Relaxed structures: InGaS2

Sheets with different numbers of (0001) layers were taken from layered InGaS2, stacked as in the bulk. Indices refer to the conventional cell of the ordered crystal (R3m). Each sheet stands free in vacuum, and its atoms and in-plane lattice relaxed.

A sheet of InGaS2 (R3m), 3 layers, relaxed in PBE+D3(BJ) (GPAW):
12
Lattice="3.7284 0 0 -1.8642 3.2289 0 0 0 33.7314" pbc="T T F"
S 0 0 6.501
In 1.864 1.076 7.773
Ga 1.864 1.076 10.394
S 0 0 11.441
S 1.864 1.076 14.408
In 0 2.153 15.674
Ga 0 2.153 18.293
S 1.864 1.076 19.339
S 0 2.153 22.306
In 0 0 23.572
Ga 0 0 26.194
S 0 2.153 27.245
